Crystal record: BePbZnCdS4 (I-4)

This crystal was built from MgHgZn2S4 (I-42m) by replacing Mg by Be, then replacing Hg by Pb, then replacing 50% of the Zn by Cd in an ordered pattern.

How was it computed?
The geometry is from HSE06 (our DFT code, 420 eV cutoff) under symmetry constraints. Values from r2SCAN (our DFT code) and the machine-learned potential PET-OMat-S follow a separate relaxation.

Computing times, on virtual CPUs of a shared AMD EPYC server
Method | k-points | One run
HSE06 (our DFT code) | 6×6×6 | 88 s on 4 CPUs
r2SCAN (our DFT code) | 6×6×6 | 76 s on 1 CPU
SCAN (GPAW) | 6×6×6 | not given
DD-PBE0 (our DFT code) | 3×3×3 | 48 s on 1 CPU
PET-OMat-S | n/a | under 1 s on 1 CPU
One run is the wall time to compute the 8-atom cell from scratch, at fixed geometry with those k-points, plus any analysis of its bands, orbitals and charges, which differs between methods. One run of DD-PBE0 (our DFT code) leaves out the run for its permittivity.

Spin-orbit coupling is left out of the properties listed below, though the crystal holds Pb. The formation energy's elemental references include the S8 molecule.

What does the calculation predict?
Property | Method and value
Band gap (eV) | HSE06 gives 1.71, r2SCAN gives 1.36
Formation energy (eV/atom) | HSE06 gives −0.762, r2SCAN gives −0.821, PET-OMat-S gives −0.667
Volume per atom (Å³) | HSE06 gives 22.25, r2SCAN gives 22.03, PET-OMat-S gives 22.60
Harmonic-mean electron mass (m_e) | r2SCAN gives 0.522

In HSE06 the gap is indirect. WC in the program GPAW disagrees on the band gap, giving 0.91 eV.

What is known of its stability?
At 0 K, HSE06 finds no imaginary vibration at the zone centre, though PBEsol in our DFT code finds it unstable against strain.

Where are the atoms?
data_BePbZnCdS4
_symmetry_space_group_name_H-M 'I-4'
_symmetry_Int_Tables_number 82
_cell_length_a 5.936
_cell_length_b 5.936
_cell_length_c 10.102
_cell_angle_alpha 90
_cell_angle_beta 90
_cell_angle_gamma 90
loop_
_atom_site_label
_atom_site_fract_x
_atom_site_fract_y
_atom_site_fract_z
Be1 0 0 0
S1 0.2865 0.3142 0.3723
Cd1 0.5 0 0.25
Zn1 0 0.5 0.25
Pb1 0 0 0.5